Relaxed structures: MgMn4Sn

In MgMn4Sn, a fraction x of the Mn atoms was replaced by Au. Every composition used one cell of 6 atoms with 4 of these sites, and the atoms and the lattice relaxed.

MgMn4Sn (F-43m), relaxed in N12 (VASP):
{"group": "F-43m", "cell": {"a": 6.767}, "sites": [["Mg", "4a", 0, 0, 0], ["Mn", "16e", 0.1251, 0.1251, 0.3749], ["Sn", "4d", 0.25, 0.25, 0.75]]}

MgMn4Sn (F-43m), relaxed in r2SCAN+rVV10 (our DFT code):
{"group": "F-43m", "cell": {"a": 6.785}, "sites": [["Mg", "4a", 0, 0, 0], ["Mn", "16e", 0.1252, 0.1252, 0.6252], ["Sn", "4c", 0.25, 0.25, 0.25]]}

MgMn3AuSn (R3m), not the ground state, unstable to distortion according to a learned potential, relaxed in PBEsol (our DFT code) (doubtful):
{"group": "R3m", "cell": {"a": 4.731, "c": 13.653}, "sites": [["Au", "3a", 0, 0, 0.6347], ["Mg", "3a", 0, 0, 0.0036], ["Mn", "9b", 0.0101, 0.505, 0.1296], ["Sn", "3a", 0, 0, 0.223]]}

MgMn3AuSn (R3m), not the ground state, unstable to distortion according to a learned potential, relaxed in N12 (VASP) (doubtful):
{"group": "R3m", "cell": {"a": 4.722, "c": 13.654}, "sites": [["Au", "3a", 0, 0, 0.6342], ["Mg", "3a", 0, 0, 0.0034], ["Mn", "9b", 0.0082, 0.5041, 0.1293], ["Sn", "3a", 0, 0, 0.2245]]}

MgMn3AuSn (R3m), not the ground state, unstable to distortion according to a learned potential, relaxed in HSE06 (our DFT code) (doubtful):
{"group": "R3m", "cell": {"a": 4.748, "c": 13.785}, "sites": [["Au", "3a", 0, 0, 0.6355], ["Mg", "3a", 0, 0, 0.0022], ["Mn", "9b", 0.0064, 0.5032, 0.1307], ["Sn", "3a", 0, 0, 0.2201]]}

MgMn2Au2Sn (Imm2), spin-polarized, not the ground state, unstable to distortion according to a learned potential, relaxed in PBEsol (our DFT code):
{"group": "Imm2", "cell": {"a": 5.382, "b": 5.453, "c": 7.341}, "sites": [["Au", "4d", 0, 0.2511, 0.6313], ["Mg", "2a", 0, 0, 0.9947], ["Mn", "4c", 0.2488, 0, 0.3791], ["Sn", "2b", 0, 0.5, 0.2345]]}

MgMn2Au2Sn (Imm2), spin-polarized, not the ground state, unstable to distortion according to a learned potential, relaxed in N12 (VASP) (doubtful: it relaxed to a cell whose proportions differ from the given one's by over 8%):
{"group": "Imm2", "cell": {"a": 5.195, "b": 5.49, "c": 7.43}, "sites": [["Au", "4d", 0, 0.2515, 0.6306], ["Mg", "2a", 0, 0, 0.9983], ["Mn", "4c", 0.2487, 0, 0.3787], ["Sn", "2b", 0, 0.5, 0.2331]]}

MgMn2Au2Sn (Imm2), spin-polarized, not the ground state, unstable to distortion according to a learned potential, relaxed in r2SCAN+rVV10 (our DFT code):
{"group": "Imm2", "cell": {"a": 5.434, "b": 5.629, "c": 7.349}, "sites": [["Au", "4c", 0.25, 0, 0.6325], ["Mg", "2a", 0, 0, 0.9891], ["Mn", "4d", 0, 0.2493, 0.3795], ["Sn", "2b", 0, 0.5, 0.7368]]}

MgMn2Au2Sn (Imm2), spin-polarized, not the ground state, unstable to distortion according to a learned potential, relaxed in HSE06 (our DFT code) (doubtful: it relaxed to a cell whose proportions differ from the given one's by over 8%):
{"group": "Imm2", "cell": {"a": 5.472, "b": 6.08, "c": 7.24}, "sites": [["Au", "4c", 0.2486, 0.5, 0.8707], ["Mg", "2a", 0, 0, 0.0257], ["Mn", "4d", 0, 0.2531, 0.6176], ["Sn", "2b", 0, 0.5, 0.2477]]}

MgMnAu3Sn (R3m), spin-polarized, not the ground state, unstable to distortion according to a learned potential, relaxed in PBEsol (our DFT code):
{"group": "R3m", "cell": {"a": 5.479, "c": 13.033}, "sites": [["Au", "9b", 0.0017, 0.5008, 0.8769], ["Mg", "3a", 0, 0, 0.9997], ["Mn", "3a", 0, 0, 0.3778], ["Sn", "3a", 0, 0, 0.7417]]}

MgMnAu3Sn (R3m), spin-polarized, not the ground state, unstable to distortion according to a learned potential, relaxed in N12 (VASP):
{"group": "R3m", "cell": {"a": 5.489, "c": 13.0}, "sites": [["Au", "9b", 0.0014, 0.5007, 0.8764], ["Mg", "3a", 0, 0, 0.0012], ["Mn", "3a", 0, 0, 0.3772], ["Sn", "3a", 0, 0, 0.7424]]}

MgMnAu3Sn (R3m), spin-polarized, not the ground state, unstable to distortion according to a learned potential, relaxed in HSE06 (our DFT code):
{"group": "R3m", "cell": {"a": 5.539, "c": 13.424}, "sites": [["Au", "9b", 0.0015, 0.5007, 0.8783], ["Mg", "3a", 0, 0, 0.992], ["Mn", "3a", 0, 0, 0.3788], ["Sn", "3a", 0, 0, 0.7442]]}

MgAu4Sn (F-43m), unstable to distortion according to a learned potential, relaxed in N12 (VASP):
{"group": "F-43m", "cell": {"a": 7.782}, "sites": [["Au", "16e", 0.1252, 0.1252, 0.3748], ["Mg", "4a", 0, 0, 0], ["Sn", "4d", 0.25, 0.25, 0.75]]}

MgAu4Sn (F-43m), unstable to distortion according to a learned potential, relaxed in r2SCAN+rVV10 (our DFT code):
{"group": "F-43m", "cell": {"a": 7.769}, "sites": [["Au", "16e", 0.1253, 0.1253, 0.6253], ["Mg", "4a", 0, 0, 0], ["Sn", "4c", 0.25, 0.25, 0.25]]}
